Relaxed structures from a DFT study of Sb on Zr's site in ZrO2 (Pca21)

They can include metastable forms and reference structures, such as a clean host or a free molecule. Learned potentials proposed many of the starting structures, and made any amorphous part.

A periodic cell (O64SbZr31, charge +1), relaxed in r2SCAN:
96
Lattice="10.5722 0 0 5.2861 -10.1442 0 5.2861 0 -10.1948" pbc="T T T"
Zr 18.642 -6.286 -10.169
Zr 13.389 -6.233 -10.181
Zr 8.113 -1.216 -10.18
Sb 10.839 -8.934 -10.107
O 20.024 -9.897 -9.014
O 14.672 -9.964 -8.907
O 17.289 -5.252 -8.913
O 12.003 -5.249 -8.905
O 9.36 -4.875 -8.906
O 14.641 -4.87 -8.915
O 12.044 -0.161 -8.908
O 6.721 -0.117 -8.945
O 11.271 -7.941 -8.412
O 16.573 -7.932 -8.384
O 13.927 -7.249 -8.363
O 6.016 -2.861 -8.393
O 11.295 -2.865 -8.395
O 8.639 -2.172 -8.366
O 13.935 -2.138 -8.365
O 8.64 -7.244 -8.349
Zr 13.109 -8.947 -7.623
Zr 18.337 -8.929 -7.633
Zr 10.409 -6.221 -7.627
Zr 15.702 -6.243 -7.641
Zr 7.773 -3.887 -7.643
Zr 13.058 -3.859 -7.643
Zr 5.141 -1.196 -7.644
Zr 10.441 -1.183 -7.636
O 9.152 -9.957 -6.407
O 14.442 -9.954 -6.363
O 6.506 -5.253 -6.364
O 11.79 -5.238 -6.362
O 9.148 -4.881 -6.361
O 14.431 -4.877 -6.362
O 6.519 -0.182 -6.385
O 11.79 -0.174 -6.35
O 12.496 -7.937 -5.853
O 7.217 -7.951 -5.819
O 9.86 -7.262 -5.825
O 15.147 -7.267 -5.828
O 7.215 -2.881 -5.829
O 12.502 -2.863 -5.835
O 4.584 -2.182 -5.833
O 9.865 -2.191 -5.829
Zr 10.736 -8.961 -5.108
Zr 16.015 -8.956 -5.086
Zr 8.093 -6.256 -5.095
Zr 13.378 -6.25 -5.097
Zr 5.445 -3.885 -5.095
Zr 10.736 -3.879 -5.081
Zr 8.091 -1.19 -5.105
Zr 13.379 -1.177 -5.106
O 9.347 -9.952 -3.83
O 14.641 -9.969 -3.83
O 6.702 -5.272 -3.814
O 12.008 -5.262 -3.812
O 9.357 -4.9 -3.815
O 14.649 -4.898 -3.81
O 6.707 -0.194 -3.827
O 12.005 -0.207 -3.783
O 6.001 -7.964 -3.267
O 11.276 -7.954 -3.294
O 8.622 -7.267 -3.261
O 13.938 -7.281 -3.28
O 5.998 -2.891 -3.273
O 11.285 -2.892 -3.263
O 3.357 -2.211 -3.296
O 8.639 -2.209 -3.291
Zr 7.764 -8.962 -2.551
Zr 13.051 -8.972 -2.556
Zr 5.135 -6.274 -2.562
Zr 7.768 -3.898 -2.553
Zr 5.113 -1.193 -2.565
Zr 10.381 -1.19 -2.551
Zr 10.413 -6.266 -2.549
Zr 13.06 -3.902 -2.546
O 9.101 -9.996 -1.271
O 14.37 -10 -1.3
O 6.506 -5.292 -1.262
O 11.782 -5.263 -1.262
O 3.863 -4.979 -1.258
O 9.145 -4.891 -1.265
O 6.461 -0.194 -1.266
O 1.101 -0.102 -1.222
O 7.191 -7.986 -0.655
O 12.489 -7.95 -0.738
O 4.602 -7.396 -0.67
O 9.825 -7.29 -0.739
O 1.928 -2.864 -0.747
O 7.216 -2.896 -0.735
O 4.561 -2.23 -0.743
O 9.851 -2.207 -0.733
Zr 10.731 -8.963 0.001
Zr 5.455 -3.907 -0.007
Zr 10.732 -3.887 -0.016
Zr 8.078 -1.19 -0.028

A periodic cell (O64SbZr31, charge -1), relaxed in r2SCAN:
96
Lattice="10.5722 0 0 5.2861 -10.1442 0 5.2861 0 -10.1948" pbc="T T T"
Zr 16.029 -3.878 -10.192
Zr 13.361 -1.179 -10.191
Sb 10.757 -8.805 -10.129
O 19.831 -9.99 -8.854
O 14.638 -9.944 -8.921
O 11.989 -5.256 -8.92
O 17.278 -5.259 -8.901
O 9.34 -4.851 -8.914
O 14.643 -4.887 -8.913
O 6.746 -0.214 -8.868
O 11.96 -0.192 -8.928
O 16.573 -7.95 -8.357
O 8.65 -7.253 -8.369
O 13.933 -7.263 -8.368
O 11.286 -2.882 -8.38
O 13.931 -2.226 -8.367
O 11.307 -7.92 -8.304
O 5.985 -2.884 -8.348
O 8.644 -2.184 -8.347
Zr 18.334 -8.967 -7.662
Zr 7.757 -3.868 -7.652
Zr 5.116 -1.166 -7.655
Zr 10.408 -1.183 -7.671
Zr 13.072 -8.97 -7.634
Zr 15.698 -6.254 -7.644
Zr 10.384 -6.212 -7.636
Zr 13.05 -3.889 -7.644
O 14.447 -9.954 -6.373
O 6.499 -5.254 -6.359
O 11.781 -5.253 -6.357
O 9.139 -4.871 -6.361
O 14.428 -4.883 -6.367
O 6.5 -0.177 -6.352
O 11.797 -0.185 -6.392
O 9.151 -9.935 -6.34
O 12.524 -7.962 -5.786
O 7.226 -7.95 -5.811
O 15.153 -7.251 -5.81
O 9.872 -7.245 -5.815
O 7.22 -2.876 -5.816
O 12.51 -2.88 -5.813
O 4.58 -2.18 -5.822
O 9.874 -2.182 -5.829
Zr 10.732 -8.952 -5.096
Zr 16.029 -8.959 -5.109
Zr 8.093 -6.261 -5.093
Zr 13.378 -6.252 -5.085
Zr 5.445 -3.877 -5.103
Zr 10.734 -3.869 -5.084
Zr 8.1 -1.181 -5.1
Zr 13.38 -1.176 -5.103
O 11.99 -0.158 -3.874
O 9.355 -9.957 -3.812
O 14.645 -9.941 -3.842
O 11.999 -5.252 -3.813
O 6.717 -5.249 -3.822
O 9.358 -4.888 -3.82
O 14.64 -4.873 -3.826
O 6.71 -0.196 -3.816
O 11.27 -7.955 -3.265
O 8.643 -7.263 -3.274
O 5.989 -2.879 -3.273
O 11.272 -2.875 -3.258
O 3.345 -2.177 -3.271
O 8.651 -2.212 -3.319
O 5.987 -7.951 -3.247
O 13.923 -7.245 -3.245
Zr 7.766 -8.988 -2.553
Zr 13.047 -8.969 -2.559
Zr 10.412 -6.253 -2.552
Zr 5.128 -6.233 -2.556
Zr 7.771 -3.878 -2.56
Zr 13.047 -3.867 -2.545
Zr 5.127 -1.173 -2.545
Zr 10.412 -1.155 -2.525
O 14.301 -10.103 -1.373
O 1.382 -0.351 -1.378
O 9.185 -9.912 -1.265
O 11.795 -5.262 -1.272
O 6.524 -5.236 -1.281
O 9.156 -4.863 -1.276
O 3.864 -4.814 -1.284
O 6.464 -0.165 -1.269
O 12.551 -7.963 -0.706
O 7.29 -7.931 -0.734
O 9.902 -7.221 -0.709
O 4.609 -7.057 -0.671
O 1.961 -2.93 -0.667
O 7.214 -2.869 -0.744
O 4.584 -2.165 -0.714
O 9.879 -2.193 -0.706
Zr 10.732 -8.946 -0.007
Zr 8.113 -6.226 -0.005
Zr 13.367 -6.223 -0.011
Zr 5.444 -3.882 -0.018
Zr 2.8 -1.164 -0.024

A periodic cell (O64SbZr31, atomic moments summing to 0.9 μB), relaxed in r2SCAN:
96
Lattice="10.5722 0 0 5.2861 -10.1442 0 5.2861 0 -10.1948" pbc="T T T"
Zr 13.392 -6.226 -10.191
Zr 18.65 -6.249 -10.188
Sb 10.802 -8.874 -10.108
O 14.648 -9.947 -8.919
O 19.919 -9.933 -8.923
O 11.993 -5.251 -8.913
O 17.28 -5.25 -8.907
O 9.347 -4.856 -8.911
O 14.638 -4.873 -8.916
O 6.721 -0.157 -8.913
O 11.997 -0.176 -8.922
O 11.286 -7.931 -8.351
O 16.57 -7.941 -8.366
O 8.639 -7.238 -8.352
O 13.926 -7.248 -8.36
O 5.993 -2.871 -8.364
O 11.285 -2.873 -8.382
O 8.632 -2.166 -8.357
O 13.925 -2.171 -8.359
Zr 18.338 -8.947 -7.653
Zr 10.419 -1.177 -7.658
Zr 13.09 -8.952 -7.629
Zr 10.393 -6.21 -7.633
Zr 15.7 -6.244 -7.643
Zr 7.764 -3.87 -7.649
Zr 13.052 -3.872 -7.644
Zr 5.125 -1.176 -7.648
O 9.152 -9.943 -6.371
O 14.446 -9.949 -6.37
O 6.503 -5.251 -6.362
O 11.786 -5.242 -6.36
O 9.144 -4.872 -6.362
O 14.431 -4.875 -6.365
O 6.512 -0.177 -6.371
O 11.795 -0.177 -6.376
O 7.225 -7.95 -5.812
O 12.514 -7.948 -5.816
O 15.153 -7.252 -5.815
O 9.869 -7.247 -5.815
O 7.22 -2.877 -5.819
O 12.508 -2.872 -5.819
O 4.584 -2.176 -5.821
O 9.872 -2.182 -5.829
Zr 10.735 -8.952 -5.104
Zr 16.025 -8.955 -5.099
Zr 8.093 -6.254 -5.094
Zr 13.379 -6.245 -5.092
Zr 5.448 -3.879 -5.099
Zr 10.735 -3.87 -5.082
Zr 8.098 -1.183 -5.102
Zr 13.379 -1.173 -5.106
O 9.352 -9.951 -3.823
O 14.643 -9.95 -3.837
O 6.709 -5.258 -3.817
O 12.004 -5.253 -3.813
O 9.357 -4.889 -3.817
O 14.645 -4.879 -3.818
O 6.709 -0.19 -3.823
O 11.996 -0.178 -3.836
O 5.994 -7.957 -3.252
O 11.274 -7.953 -3.275
O 8.631 -7.258 -3.26
O 13.929 -7.256 -3.261
O 5.993 -2.882 -3.271
O 11.28 -2.88 -3.256
O 3.348 -2.182 -3.273
O 8.645 -2.204 -3.299
Zr 7.768 -8.976 -2.557
Zr 13.053 -8.967 -2.557
Zr 5.132 -6.25 -2.556
Zr 10.412 -6.256 -2.551
Zr 7.77 -3.884 -2.556
Zr 5.125 -1.178 -2.556
Zr 13.056 -3.88 -2.544
Zr 10.403 -1.165 -2.538
O 14.356 -10.035 -1.333
O 9.16 -9.943 -1.272
O 6.517 -5.261 -1.271
O 11.79 -5.263 -1.267
O 3.866 -4.89 -1.271
O 9.153 -4.872 -1.27
O 1.274 -0.239 -1.298
O 6.477 -0.179 -1.27
O 7.24 -7.966 -0.686
O 12.521 -7.955 -0.717
O 4.604 -7.204 -0.667
O 9.864 -7.248 -0.718
O 1.953 -2.903 -0.698
O 7.218 -2.88 -0.733
O 4.576 -2.189 -0.727
O 9.87 -2.192 -0.715
Zr 10.735 -8.952 -0.007
Zr 5.449 -3.889 -0.013
Zr 10.739 -3.879 -0.006
Zr 2.812 -1.178 -0.017
Zr 8.083 -1.178 -0.015

A periodic cell (O128SbZr63, charge +1), relaxed in r2SCAN:
192
Lattice="0 10.1442 10.1948 0 10.1442 -10.1948 -10.5722 10.1442 0" pbc="T T T"
O -1.123 10.382 -9.016
O -3.858 15.02 -8.917
O -6.506 15.405 -8.91
O -7.229 18.112 -8.365
O -1.938 13.04 -8.343
Zr -0.146 8.943 -7.645
Zr -2.817 11.351 -7.641
Zr -5.455 14.034 -7.641
Zr -8.089 16.387 -7.645
O -1.425 10.325 -6.412
O -4.071 15.027 -6.365
O -6.718 15.399 -6.362
O -9.341 20.1 -6.383
O -0.704 7.957 -5.834
O -3.36 12.329 -5.824
O -6.001 13.024 -5.814
O -0.714 13.02 -5.826
O -8.645 17.402 -5.827
O -3.359 17.407 -5.829
O -5.997 18.089 -5.824
O -8.647 22.49 -5.845
Zr -2.485 8.962 -5.109
Zr -5.134 11.323 -5.095
Zr -7.772 14.026 -5.097
Zr -2.486 14.028 -5.096
Zr -10.416 16.397 -5.098
Zr -5.127 16.394 -5.096
Zr -7.766 19.09 -5.096
Zr -10.411 21.467 -5.109
O -1.207 5.249 -3.807
O -3.866 9.947 -3.82
O -6.511 10.332 -3.808
O -1.223 10.324 -3.842
O -9.159 15.015 -3.813
O -3.864 15.02 -3.816
O -6.509 15.39 -3.815
O -1.22 15.389 -3.818
O -9.151 20.095 -3.827
O -3.86 20.094 -3.817
O -6.506 20.467 -3.815
O -9.147 25.166 -3.816
O -1.935 7.937 -3.29
O -4.587 12.328 -3.27
O -7.239 13.02 -3.254
O -1.94 13.015 -3.275
O -9.862 17.397 -3.273
O -4.582 17.397 -3.273
O -7.226 18.086 -3.276
O -1.939 18.082 -3.294
O -9.867 22.47 -3.287
O -7.224 23.163 -3.281
Zr -0.146 3.87 -2.565
Zr -5.449 8.948 -2.553
Zr -0.171 8.951 -2.563
Zr -8.094 11.323 -2.554
Zr -2.813 11.322 -2.555
Zr -0.165 14.02 -2.553
Zr -8.093 16.394 -2.551
Zr -2.809 16.389 -2.555
Zr -5.454 19.098 -2.551
Zr -8.095 21.466 -2.554
Zr -2.793 6.239 -2.539
Zr -5.452 14.025 -2.55
O -1.417 5.155 -1.255
O -4.085 9.952 -1.266
O -6.751 10.301 -1.263
O -1.435 10.314 -1.281
O -9.352 14.999 -1.259
O -4.079 15.018 -1.266
O -6.711 15.401 -1.264
O -1.434 15.39 -1.269
O -9.367 20.089 -1.271
O -4.105 20.1 -1.267
O -1.497 20.41 -1.315
O -6.73 20.469 -1.265
O -9.36 25.176 -1.27
O -8.654 27.585 -0.754
O -0.684 2.742 -0.677
O -3.344 7.241 -0.721
O -5.99 7.945 -0.713
O -0.724 7.916 -0.748
O -3.362 12.332 -0.727
O -6.033 13.001 -0.732
O -0.717 13.017 -0.726
O -8.64 17.39 -0.721
O -3.361 17.404 -0.741
O -6.005 18.092 -0.725
O -0.727 18.073 -0.737
O -8.647 22.479 -0.733
O -3.358 22.472 -0.721
O -6.003 23.167 -0.725
O -8.657 12.301 -0.649
Zr -2.5 3.854 0.028
Zr -5.122 6.237 -0.006
Zr -7.742 8.927 0.015
Zr -2.484 8.95 -0.006
Zr -5.123 11.325 0.003
Zr -2.488 14.03 -0.001
Zr -7.753 14.058 0.018
Zr -10.407 16.391 0.002
Zr -5.122 16.402 -0.008
Zr -7.771 19.097 0
Zr -2.497 19.1 -0.029
Zr -10.411 21.467 -0.006
Zr -5.135 21.468 -0.003
Zr -7.773 24.172 -0.004
Zr -10.418 26.539 -0.017
Sb -10.302 11.36 0.1
O -1.215 5.26 1.288
O -9.135 10.026 1.254
O -3.851 9.954 1.28
O -6.483 10.328 1.297
O -1.216 10.324 1.268
O -9.145 15.029 1.292
O -3.854 15.041 1.285
O -6.501 15.398 1.278
O -1.217 15.421 1.283
O -9.143 20.101 1.284
O -3.825 20.122 1.281
O -6.494 20.468 1.284
O -9.149 25.177 1.279
O -4.581 7.256 1.821
O -1.934 7.953 1.822
O -9.87 12.346 1.799
O -4.575 12.341 1.815
O -7.22 13.035 1.839
O -1.931 13.031 1.823
O -9.862 17.407 1.82
O -4.563 17.419 1.812
O -7.215 18.094 1.83
O -1.926 18.152 1.832
O -9.863 22.478 1.824
O -4.58 22.488 1.824
O -7.224 23.169 1.826
O -9.846 27.57 1.802
Zr -2.809 6.26 2.547
Zr -0.162 8.96 2.546
Zr -2.801 11.331 2.543
Zr -0.162 14.033 2.545
Zr -2.798 16.417 2.546
Zr -0.172 3.921 2.567
Zr -5.426 8.953 2.557
Zr -8.032 11.339 2.583
Zr -5.432 14.038 2.556
Zr -8.091 16.409 2.558
Zr -5.441 19.105 2.55
Zr -8.089 21.47 2.55
O -1.429 5.258 3.832
O -4.065 9.962 3.829
O -6.702 10.325 3.841
O -1.424 10.335 3.816
O -9.362 15.036 3.837
O -4.064 15.04 3.83
O -6.708 15.405 3.831
O -1.426 15.406 3.833
O -9.356 20.097 3.841
O -4.072 20.107 3.829
O -6.712 20.472 3.833
O -9.355 25.173 3.829
O -0.712 7.952 4.367
O -3.353 12.34 4.37
O -6.001 13.017 4.366
O -0.705 13.026 4.377
O -8.639 17.407 4.378
O -3.354 17.416 4.364
O -5.992 18.098 4.377
O -8.637 22.471 4.38
Zr -2.482 8.963 5.083
Zr -5.118 11.329 5.106
Zr -7.765 14.04 5.097
Zr -2.48 14.031 5.099
Zr -10.416 16.408 5.109
Zr -5.118 16.401 5.104
Zr -7.767 19.101 5.099
Zr -10.415 21.469 5.092
O -1.218 10.325 6.357
O -3.851 15.028 6.382
O -6.501 15.395 6.377
O -9.142 20.08 6.415
O -4.58 12.335 6.918
O -1.92 13.018 6.928
O -9.869 17.399 6.923
O -4.569 17.395 6.935
O -7.21 18.085 6.916
O -9.855 22.469 6.923
Zr -0.199 8.953 7.639
Zr -2.802 11.319 7.645
Zr -5.449 14.025 7.646
Zr -8.096 16.394 7.634
O -4.073 15.017 8.93
O -6.721 15.404 8.927
O -9.475 20.191 8.973

A periodic cell (O128SbZr63, charge -1), relaxed in r2SCAN:
192
Lattice="0 10.1442 10.1948 0 10.1442 -10.1948 -10.5722 10.1442 0" pbc="T T T"
O -1.319 10.289 -8.853
O -3.867 15.044 -8.911
O -6.5 15.403 -8.921
O -9.099 20.069 -8.866
O -1.927 13.038 -8.367
O -7.197 18.084 -8.352
Zr -0.168 8.972 -7.658
Zr -2.808 11.32 -7.661
Zr -8.09 16.406 -7.653
Zr -5.447 14.04 -7.65
O -4.07 15.033 -6.366
O -6.711 15.406 -6.367
O -9.358 20.109 -6.351
O -1.42 10.349 -6.339
O -0.707 7.962 -5.817
O -3.348 12.335 -5.81
O -5.989 13.029 -5.824
O -0.704 13.043 -5.815
O -8.631 17.405 -5.812
O -3.359 17.415 -5.829
O -5.992 18.105 -5.809
O -8.629 22.478 -5.802
Zr -2.474 8.966 -5.101
Zr -5.118 11.334 -5.104
Zr -7.761 14.032 -5.095
Zr -2.482 14.031 -5.098
Zr -10.41 16.406 -5.108
Zr -5.125 16.405 -5.099
Zr -7.773 19.106 -5.097
Zr -10.411 21.48 -5.099
O -1.219 5.27 -3.828
O -3.856 9.964 -3.823
O -6.501 10.328 -3.825
O -1.212 10.337 -3.809
O -9.143 15.036 -3.823
O -3.857 15.032 -3.821
O -6.502 15.409 -3.818
O -1.21 15.392 -3.819
O -9.147 20.106 -3.813
O -3.865 20.087 -3.822
O -6.507 20.485 -3.819
O -9.14 25.183 -3.811
O -1.935 7.968 -3.267
O -4.572 12.334 -3.269
O -7.206 13.024 -3.277
O -1.935 13.029 -3.269
O -9.868 17.41 -3.274
O -4.583 17.405 -3.269
O -7.231 18.109 -3.269
O -1.914 18.058 -3.331
O -9.867 22.482 -3.264
O -7.227 23.183 -3.268
Zr -0.159 3.907 -2.559
Zr -2.809 6.27 -2.562
Zr -5.438 8.973 -2.555
Zr -8.086 11.295 -2.558
Zr -2.797 11.329 -2.553
Zr -5.445 14.032 -2.553
Zr -8.091 16.404 -2.557
Zr -2.798 16.402 -2.56
Zr -5.457 19.108 -2.552
Zr -8.093 21.48 -2.553
Zr -0.157 8.967 -2.55
Zr -0.157 14.039 -2.549
O -1.577 20.311 -1.381
O -1.434 5.334 -1.281
O -4.046 9.957 -1.275
O -1.419 10.342 -1.271
O -6.644 10.374 -1.269
O -4.06 15.028 -1.272
O -9.335 15.056 -1.283
O -6.7 15.422 -1.275
O -1.424 15.406 -1.272
O -9.361 20.112 -1.273
O -4.139 20.126 -1.267
O -6.738 20.478 -1.27
O -9.354 25.161 -1.268
O -0.677 3.087 -0.671
O -3.358 7.274 -0.727
O -5.989 7.96 -0.742
O -0.701 7.977 -0.711
O -3.338 12.334 -0.722
O -8.571 12.353 -0.735
O -0.707 13.032 -0.723
O -5.96 13.063 -0.704
O -8.645 17.419 -0.732
O -3.359 17.407 -0.744
O -6.003 18.101 -0.719
O -0.689 18.086 -0.706
O -8.635 22.482 -0.718
O -3.324 22.475 -0.714
O -5.992 23.178 -0.732
O -8.594 27.483 -0.659
Zr -2.493 3.917 -0.009
Zr -5.128 6.264 -0.007
Zr -7.76 8.973 -0.02
Zr -2.479 8.968 -0.009
Zr -5.112 11.336 -0.008
Zr -2.477 14.039 -0.005
Zr -7.747 14.059 -0.003
Zr -10.414 16.404 -0.015
Zr -5.117 16.404 -0.011
Zr -7.776 19.11 -0.008
Zr -2.502 19.102 0.008
Zr -10.412 21.479 -0.007
Zr -5.139 21.482 -0.001
Zr -7.767 24.185 -0.006
Zr -10.401 26.545 0.009
Sb -10.382 11.485 0.063
O -1.233 5.296 1.285
O -3.856 9.964 1.274
O -6.486 10.332 1.281
O -1.219 10.342 1.271
O -9.154 15.037 1.276
O -3.863 15.027 1.276
O -6.505 15.417 1.28
O -1.213 15.388 1.279
O -9.152 20.107 1.267
O -3.905 20.093 1.275
O -6.519 20.485 1.275
O -9.141 25.159 1.289
O -4.573 7.271 1.815
O -1.942 7.971 1.826
O -4.575 12.338 1.838
O -7.213 13.029 1.822
O -1.935 13.027 1.829
O -9.864 17.412 1.818
O -4.579 17.406 1.821
O -7.228 18.107 1.827
O -1.921 18.052 1.825
O -9.866 22.477 1.827
O -4.574 22.487 1.824
O -7.215 23.172 1.82
O -9.839 12.37 1.877
O -9.866 27.538 1.851
Zr -2.812 6.272 2.546
Zr -5.446 8.96 2.546
Zr -0.162 8.968 2.529
Zr -2.804 11.33 2.544
Zr -5.452 14.034 2.545
Zr -0.158 14.033 2.55
Zr -8.098 16.408 2.547
Zr -2.804 16.391 2.548
Zr -5.453 19.108 2.535
Zr -8.093 21.475 2.537
Zr -0.187 3.934 2.558
Zr -8.068 11.318 2.561
O -1.433 5.272 3.834
O -4.066 9.963 3.825
O -6.708 10.328 3.833
O -1.419 10.336 3.814
O -9.364 15.045 3.835
O -4.075 15.025 3.832
O -6.719 15.406 3.826
O -1.427 15.403 3.827
O -9.353 20.107 3.8
O -4.065 20.102 3.823
O -6.708 20.483 3.823
O -9.357 25.175 3.832
O -0.702 7.957 4.351
O -3.345 12.331 4.385
O -5.997 13.027 4.373
O -0.707 13.036 4.383
O -8.639 17.414 4.374
O -3.347 17.406 4.379
O -5.992 18.1 4.364
O -8.634 22.487 4.366
Zr -2.468 8.962 5.089
Zr -5.123 11.329 5.093
Zr -7.772 14.041 5.099
Zr -2.479 14.032 5.102
Zr -10.412 16.42 5.116
Zr -5.126 16.405 5.09
Zr -7.766 19.11 5.085
Zr -10.407 21.47 5.084
O -1.214 10.34 6.35
O -9.15 20.131 6.316
O -3.862 15.033 6.376
O -6.5 15.41 6.374
O -4.593 12.337 6.915
O -1.934 13.035 6.943
O -9.859 17.409 6.939
O -4.581 17.416 6.914
O -7.217 18.103 6.914
O -9.864 22.482 6.943
Zr -2.819 11.315 7.634
Zr -5.449 14.039 7.636
Zr -0.159 8.981 7.671
Zr -8.089 16.416 7.659
O -9.165 19.918 8.807
O -4.07 15.039 8.922
O -6.702 15.402 8.92

A periodic cell (O128SbZr63, atomic moments summing to 0.9 μB), relaxed in r2SCAN:
192
Lattice="0 10.1442 10.1948 0 10.1442 -10.1948 -10.5722 10.1442 0" pbc="T T T"
O -1.226 10.345 -8.918
O -3.864 15.034 -8.911
O -6.503 15.405 -8.914
O -9.132 20.128 -8.911
O -7.223 18.103 -8.363
O -1.936 13.042 -8.35
Zr -2.808 11.334 -7.651
Zr -0.161 8.958 -7.646
Zr -5.451 14.035 -7.646
Zr -8.09 16.402 -7.647
O -1.425 10.334 -6.369
O -4.073 15.031 -6.365
O -6.716 15.402 -6.363
O -9.351 20.105 -6.368
O -0.706 7.957 -5.822
O -3.354 12.333 -5.817
O -5.996 13.027 -5.818
O -0.707 13.031 -5.819
O -8.64 17.404 -5.818
O -3.358 17.409 -5.826
O -5.998 18.096 -5.821
O -8.637 22.481 -5.822
Zr -2.479 8.963 -5.102
Zr -5.125 11.329 -5.1
Zr -7.768 14.029 -5.094
Zr -2.484 14.029 -5.098
Zr -10.412 16.399 -5.1
Zr -5.126 16.4 -5.096
Zr -7.771 19.099 -5.096
Zr -10.411 21.473 -5.102
O -1.212 5.257 -3.816
O -3.858 9.957 -3.82
O -6.503 10.327 -3.82
O -1.215 10.33 -3.821
O -9.149 15.026 -3.816
O -3.861 15.024 -3.818
O -6.504 15.399 -3.815
O -1.215 15.393 -3.817
O -9.148 20.101 -3.82
O -3.862 20.093 -3.821
O -6.506 20.474 -3.819
O -9.142 25.175 -3.814
O -1.934 7.951 -3.275
O -4.579 12.331 -3.27
O -7.224 13.024 -3.261
O -1.937 13.023 -3.273
O -9.865 17.403 -3.272
O -4.583 17.403 -3.271
O -7.227 18.096 -3.274
O -1.929 18.077 -3.301
O -9.866 22.477 -3.275
O -7.224 23.172 -3.274
Zr -0.153 3.887 -2.556
Zr -5.44 8.96 -2.555
Zr -0.162 8.959 -2.554
Zr -8.088 11.304 -2.559
Zr -2.802 11.326 -2.552
Zr -0.161 14.03 -2.55
Zr -8.093 16.398 -2.551
Zr -2.804 16.396 -2.558
Zr -5.455 19.103 -2.552
Zr -8.093 21.472 -2.553
Zr -2.8 6.253 -2.548
Zr -5.449 14.028 -2.548
O -1.424 5.248 -1.266
O -4.063 9.955 -1.271
O -6.688 10.339 -1.272
O -1.425 10.328 -1.273
O -9.344 15.026 -1.269
O -4.071 15.025 -1.268
O -6.708 15.41 -1.267
O -1.428 15.399 -1.27
O -9.361 20.101 -1.272
O -4.109 20.109 -1.268
O -1.509 20.384 -1.337
O -6.727 20.474 -1.268
O -9.358 25.168 -1.269
O -0.684 2.937 -0.668
O -3.351 7.258 -0.723
O -0.71 7.948 -0.727
O -5.991 7.954 -0.73
O -8.617 12.319 -0.687
O -3.352 12.334 -0.725
O -6 13.031 -0.715
O -0.712 13.025 -0.724
O -8.642 17.404 -0.725
O -3.357 17.403 -0.736
O -6.001 18.096 -0.723
O -0.706 18.085 -0.718
O -8.639 22.479 -0.725
O -3.341 22.473 -0.715
O -5.996 23.172 -0.725
O -8.62 27.527 -0.705
Zr -2.495 3.887 0.011
Zr -5.127 6.253 -0.006
Zr -7.757 8.959 -0.014
Zr -2.481 8.959 -0.006
Zr -5.119 11.329 -0.004
Zr -2.482 14.034 -0.001
Zr -7.753 14.057 0.007
Zr -10.41 16.397 -0.005
Zr -5.12 16.403 -0.007
Zr -7.772 19.104 -0.004
Zr -2.492 19.104 -0.013
Zr -10.411 21.473 -0.005
Zr -5.132 21.474 -0.002
Zr -7.77 24.177 -0.003
Zr -10.408 26.543 -0.001
Sb -10.342 11.407 0.087
O -1.223 5.277 1.289
O -3.857 9.958 1.276
O -6.493 10.335 1.286
O -1.216 10.332 1.272
O -9.149 15.03 1.284
O -3.857 15.034 1.282
O -6.505 15.404 1.279
O -1.215 15.406 1.282
O -9.146 20.104 1.275
O -3.865 20.105 1.279
O -6.505 20.475 1.278
O -9.143 25.173 1.285
O -4.58 7.265 1.82
O -1.94 7.96 1.824
O -4.578 12.338 1.826
O -9.857 12.354 1.839
O -7.221 13.032 1.834
O -1.934 13.028 1.826
O -9.864 17.408 1.821
O -4.574 17.408 1.821
O -7.222 18.099 1.826
O -1.929 18.107 1.834
O -9.865 22.48 1.824
O -4.576 22.485 1.825
O -7.221 23.171 1.825
O -9.861 27.557 1.83
Zr -2.811 6.265 2.547
Zr -5.443 8.959 2.547
Zr -0.162 8.963 2.537
Zr -2.804 11.329 2.543
Zr -5.443 14.035 2.55
Zr -0.16 14.034 2.548
Zr -2.801 16.406 2.548
Zr -5.446 19.107 2.543
Zr -8.091 21.473 2.544
Zr -0.18 3.926 2.562
Zr -8.052 11.329 2.571
Zr -8.094 16.406 2.551
O -1.43 5.264 3.832
O -4.068 9.961 3.826
O -6.707 10.328 3.835
O -1.424 10.332 3.816
O -9.362 15.039 3.835
O -4.07 15.031 3.831
O -6.713 15.405 3.829
O -1.428 15.404 3.832
O -9.357 20.103 3.817
O -4.07 20.104 3.827
O -6.711 20.477 3.825
O -9.358 25.175 3.831
O -0.707 7.954 4.362
O -3.349 12.335 4.376
O -5.997 13.023 4.372
O -0.707 13.029 4.378
O -8.638 17.41 4.374
O -3.35 17.41 4.374
O -5.992 18.097 4.37
O -8.636 22.48 4.374
Zr -2.477 8.961 5.088
Zr -5.121 11.328 5.099
Zr -7.767 14.038 5.098
Zr -2.479 14.031 5.102
Zr -10.413 16.41 5.109
Zr -5.122 16.402 5.097
Zr -7.765 19.106 5.089
Zr -10.41 21.471 5.088
O -1.215 10.332 6.354
O -3.856 15.029 6.38
O -6.499 15.403 6.376
O -9.144 20.109 6.355
O -4.586 12.334 6.919
O -1.926 13.027 6.935
O -9.861 17.403 6.929
O -4.572 17.405 6.923
O -7.217 18.099 6.919
O -9.861 22.473 6.937
Zr -2.807 11.316 7.64
Zr -5.448 14.031 7.642
Zr -8.09 16.403 7.649
Zr -0.167 8.971 7.654
O -4.071 15.027 8.928
O -6.711 15.4 8.926
O -9.293 20.045 8.894
